Relaxed structures: RbScO2

Films of RbScO2 with (110) faces were cut to different thicknesses. Each has the bulk's composition, and bare surfaces. Indices refer to the conventional cell of the ordered crystal (I-42d). The in-plane lattice was held at the bulk's, and all atoms relaxed.

RbScO2 (I-42d), relaxed in HSE06:
{"group": "I-42d", "cell": {"a": 5.964, "c": 8.636}, "sites": [["O", "8d", 0.1212, 0.75, 0.625], ["Rb", "4a", 0, 0, 0], ["Sc", "4b", 0, 0, 0.5]]}

RbScO2 (I-42d), relaxed in r2SCAN+D3(BJ):
{"group": "I-42d", "cell": {"a": 5.969, "c": 8.392}, "sites": [["O", "8d", 0.1273, 0.75, 0.625], ["Rb", "4a", 0, 0, 0], ["Sc", "4b", 0, 0, 0.5]]}

The (110) surface of RbScO2 (I-42d), 4.2 Å film, relaxed in HSE06:
8
Lattice="6.0353 -0.0216 0 -0.1159 6.0342 0 0 0 16.1242" pbc="T T F"
Rb 3.097 2.596 6.738
O 4.007 5.874 6.795
Sc 5.882 0.082 7.208
O 0.391 1.96 7.463
O 0.333 4.977 8.661
Sc 5.824 3.099 8.916
O 4.065 2.857 9.329
Rb 3.039 5.613 9.387

The (110) surface of RbScO2 (I-42d), 4.2 Å film, relaxed in PBEsol:
8
Lattice="5.9722 0 0 -0.0934 5.9714 0 0 0 16.1242" pbc="T T F"
Rb 3.095 2.575 6.759
O 3.969 5.834 6.809
Sc 5.838 0.085 7.185
O 0.372 1.955 7.433
O 0.325 4.941 8.691
Sc 5.791 3.071 8.939
O 4.016 2.849 9.316
Rb 3.048 5.561 9.366

The (110) surface of RbScO2 (I-42d), 4.2 Å film, relaxed in r2SCAN:
8
Lattice="5.9993 0.0261 0 -0.0677 5.999 0 0 0 16.1242" pbc="T T F"
Rb 3.113 2.652 6.741
O 4.02 5.86 6.784
Sc 5.862 0.1 7.18
O 0.385 1.945 7.44
O 0.352 4.944 8.684
Sc 5.828 3.099 8.944
O 4.054 2.86 9.34
Rb 3.079 5.652 9.384

The (110) surface of RbScO2 (I-42d), 4.2 Å film, relaxed in r2SCAN+D3(BJ):
8
Lattice="5.9531 0.0518 0 -0.0413 5.9532 0 0 0 16.1242" pbc="T T F"
Rb 3.108 2.676 6.731
O 4.01 5.813 6.773
Sc 5.822 0.111 7.172
O 0.382 1.935 7.422
O 0.362 4.912 8.702
Sc 5.801 3.087 8.953
O 4.03 2.836 9.352
Rb 3.087 5.653 9.393

The (110) surface of RbScO2 (I-42d), 6.3 Å film, relaxed in HSE06:
12
Lattice="6.0353 -0.0216 0 -0.1159 6.0342 0 0 0 18.2191" pbc="T T F"
O 3.994 5.817 6.67
Rb 3.23 2.887 6.759
Sc 5.855 -0.001 7.178
O 0.431 1.838 7.547
O 0.266 4.86 8.614
Rb 2.838 0.166 9.11
Sc -0.01 2.97 9.11
O 4.14 2.643 9.605
O 1.129 2.546 10.672
Sc 2.936 3.186 11.041
O 3.125 4.934 11.549
Rb 0.008 5.766 11.46

The (110) surface of RbScO2 (I-42d), 6.3 Å film, relaxed in PBEsol:
12
Lattice="5.9722 0 0 -0.0934 5.9714 0 0 0 18.2191" pbc="T T F"
O 3.985 5.862 6.678
Rb 3.224 2.786 6.789
Sc 5.841 0.039 7.161
O 0.458 1.861 7.531
O 0.256 4.855 8.66
Rb 2.86 0.124 9.11
Sc -0.014 2.954 9.11
O 4.061 2.653 9.559
O 1.086 2.498 10.688
Sc 2.899 3.117 11.059
Rb 0.11 5.69 11.43
O 3.019 4.881 11.541

The (110) surface of RbScO2 (I-42d), 6.3 Å film, relaxed in r2SCAN:
12
Lattice="5.9993 0.0261 0 -0.0677 5.999 0 0 0 18.2191" pbc="T T F"
O 4.028 5.897 6.651
Rb 3.24 2.841 6.771
Sc 5.858 0.057 7.145
O 0.465 1.852 7.529
O 0.283 4.862 8.639
Rb 2.859 0.151 9.11
Sc 0.005 2.961 9.11
O 4.108 2.679 9.58
O 1.121 2.518 10.69
Sc 2.933 3.153 11.074
Rb 0.108 5.728 11.448
O 3.064 4.918 11.568

The (110) surface of RbScO2 (I-42d), 6.3 Å film, relaxed in r2SCAN+D3(BJ):
12
Lattice="5.9531 0.0518 0 -0.0413 5.9532 0 0 0 18.2191" pbc="T T F"
O 4.028 5.877 6.632
Rb 3.228 2.828 6.752
Sc 5.83 0.084 7.134
O 0.472 1.858 7.514
O 0.294 4.847 8.657
Rb 2.867 0.134 9.11
Sc 0.013 2.944 9.11
O 4.068 2.685 9.562
O 1.106 2.502 10.705
Sc 2.922 3.125 11.085
Rb 0.138 5.684 11.467
O 3.055 4.888 11.587

The (110) surface of RbScO2 (I-42d), 8.4 Å film, relaxed in HSE06:
16
Lattice="6.0353 -0.0216 0 -0.1159 6.0342 0 0 0 20.314" pbc="T T F"
O 3.939 6 6.69
Rb 3.201 2.769 6.825
Sc 5.832 0.04 7.131
O 0.506 1.821 7.567
O 0.207 4.851 8.529
Rb 2.794 0.023 9.132
Sc 0.029 2.973 9.109
O 4.21 2.567 9.652
O 1.192 2.577 10.662
Rb 5.812 0.013 11.182
Sc 3.047 2.962 11.205
O 3.224 4.84 11.785
O 3.524 1.81 12.747
Sc 2.815 0.051 13.183
Rb 0.183 2.78 13.489
O 0.922 6.011 13.624

The (110) surface of RbScO2 (I-42d), 8.4 Å film, relaxed in PBEsol:
16
Lattice="5.9722 0 0 -0.0934 5.9714 0 0 0 20.314" pbc="T T F"
O 4.012 0.001 6.715
Rb 3.181 2.735 6.87
Sc 5.801 0.054 7.123
O 0.52 1.819 7.562
O 0.21 4.822 8.573
Rb 2.786 0.018 9.143
Sc 0.023 2.938 9.117
O 4.136 2.541 9.623
O 1.15 2.541 10.691
Rb 5.772 0.018 11.171
Sc 3.009 2.938 11.197
O 3.196 4.822 11.741
O 3.506 1.819 12.752
Sc 2.815 0.054 13.191
Rb 0.195 2.735 13.444
O 1.026 0.001 13.599

The (110) surface of RbScO2 (I-42d), 8.4 Å film, relaxed in r2SCAN:
16
Lattice="5.9993 0.0261 0 -0.0677 5.999 0 0 0 20.314" pbc="T T F"
O 3.964 6 6.679
Rb 3.2 2.798 6.845
Sc 5.822 0.074 7.097
O 0.519 1.816 7.549
O 0.24 4.834 8.544
Rb 2.8 0.036 9.137
Sc 0.039 2.951 9.106
O 4.177 2.578 9.631
O 1.177 2.565 10.683
Rb 5.8 0.049 11.177
Sc 3.039 2.964 11.208
O 3.239 4.847 11.77
O 3.518 1.829 12.765
Sc 2.823 0.061 13.217
Rb 0.2 2.785 13.469
O 0.965 5.986 13.635

The (110) surface of RbScO2 (I-42d), 8.4 Å film, relaxed in r2SCAN+D3(BJ):
16
Lattice="5.9531 0.0518 0 -0.0413 5.9532 0 0 0 20.314" pbc="T T F"
O 3.963 5.958 6.653
Rb 3.185 2.802 6.827
Sc 5.791 0.093 7.084
O 0.518 1.816 7.533
O 0.254 4.811 8.559
Rb 2.805 0.032 9.128
Sc 0.041 2.928 9.106
O 4.133 2.577 9.615
O 1.156 2.551 10.699
Rb 5.782 0.058 11.186
Sc 3.018 2.954 11.208
O 3.231 4.837 11.755
O 3.495 1.842 12.781
Sc 2.814 0.068 13.23
Rb 0.209 2.776 13.487
O 0.986 5.932 13.661

The (110) surface of RbScO2 (I-42d), 10.5 Å film, relaxed in HSE06:
20
Lattice="6.0353 -0.0216 0 -0.1159 6.0342 0 0 0 22.4089" pbc="T T F"
O 3.924 6.018 6.694
Rb 3.191 2.723 6.795
Sc 5.812 0.087 7.144
O 0.468 1.899 7.494
O 0.152 4.931 8.587
Sc 0.024 3.015 9.074
Rb 2.727 5.977 9.176
O 4.253 2.491 9.67
O 1.219 2.607 10.587
Rb 5.873 0.138 11.204
Sc 3.067 2.901 11.204
O 3.332 4.753 11.822
O 3.495 1.722 12.739
Rb -0.014 3.192 13.232
Sc 2.906 5.941 13.335
O 0.991 5.784 13.821
O 4.028 5.515 14.915
Sc 5.923 0.2 15.265
Rb 3.246 2.779 15.614
O -0.037 1.995 15.715

The (110) surface of RbScO2 (I-42d), 10.5 Å film, relaxed in PBEsol:
20
Lattice="5.9722 0 0 -0.0934 5.9714 0 0 0 22.4089" pbc="T T F"
O 4.002 0.016 6.729
Rb 3.182 2.709 6.858
Sc 5.788 0.103 7.144
O 0.485 1.9 7.496
O 0.165 4.905 8.635
Sc 0.027 2.985 9.088
Rb 2.744 5.924 9.19
O 4.188 2.47 9.649
O 1.189 2.573 10.621
Rb 5.827 0.143 11.204
Sc 3.039 2.888 11.204
O 3.325 4.742 11.788
O 3.474 1.745 12.759
Rb -0.001 3.135 13.219
Sc 2.894 5.897 13.321
O 0.977 5.729 13.774
O 3.986 5.456 14.913
Sc 5.867 0.183 15.265
Rb 3.219 2.747 15.551
O 5.925 1.969 15.68

The (110) surface of RbScO2 (I-42d), 10.5 Å film, relaxed in r2SCAN:
20
Lattice="5.9993 0.0261 0 -0.0677 5.999 0 0 0 22.4089" pbc="T T F"
O 4.022 0.018 6.681
Rb 3.202 2.771 6.82
Sc 5.808 0.121 7.109
O 0.485 1.895 7.476
O 0.191 4.915 8.598
Sc 0.04 2.994 9.07
Rb 2.781 5.974 9.173
O 4.223 2.511 9.647
O 1.211 2.594 10.607
Rb 5.867 0.156 11.204
Sc 3.063 2.917 11.204
O 3.357 4.773 11.802
O 3.487 1.763 12.762
Rb 0.001 3.151 13.236
Sc 2.938 5.939 13.339
O 1.02 5.757 13.811
O 4.045 5.51 14.933
Sc 5.902 0.216 15.3
Rb 3.211 2.78 15.589
O -0.022 1.977 15.728

The (110) surface of RbScO2 (I-42d), 10.5 Å film, relaxed in r2SCAN+D3(BJ):
20
Lattice="5.9531 0.0518 0 -0.0413 5.9532 0 0 0 22.4089" pbc="T T F"
O 3.954 5.975 6.659
Rb 3.191 2.785 6.808
Sc 5.779 0.139 7.094
O 0.49 1.89 7.463
O 0.213 4.888 8.606
Sc 0.047 2.97 9.069
Rb 2.808 5.936 9.164
O 4.182 2.514 9.631
O 1.195 2.579 10.622
Rb 5.845 0.159 11.204
Sc 3.046 2.914 11.204
O 3.351 4.769 11.787
O 3.463 1.784 12.778
Rb 0.02 3.105 13.245
Sc 2.943 5.912 13.34
O 1.028 5.716 13.803
O 4.029 5.486 14.946
Sc 5.863 0.225 15.315
Rb 3.177 2.771 15.601
O -0.001 1.958 15.75
